Relaxed structures: VInAs

In VInAs, every In atom was replaced by Mg or Zn. Each began in the structure of VInAs, and the atoms and the lattice relaxed within its symmetry.

VMgAs (C2), held on the lattice of VInAs, relaxed in PBEsol (VASP):
{"group": "C2", "cell": {"a": 4.695, "b": 10.098, "c": 6.672, "beta": 91.05}, "sites": [["As", "2a", 0, 0.2452, 0], ["As", "4c", 0.2366, 0.5619, 0.6744], ["Mg", "2a", 0, 0.9585, 0], ["Mg", "4c", 0.2404, 0.352, 0.3551], ["V", "2a", 0, 0.6559, 0], ["V", "4c", 0.2441, 0.1563, 0.6703]]}
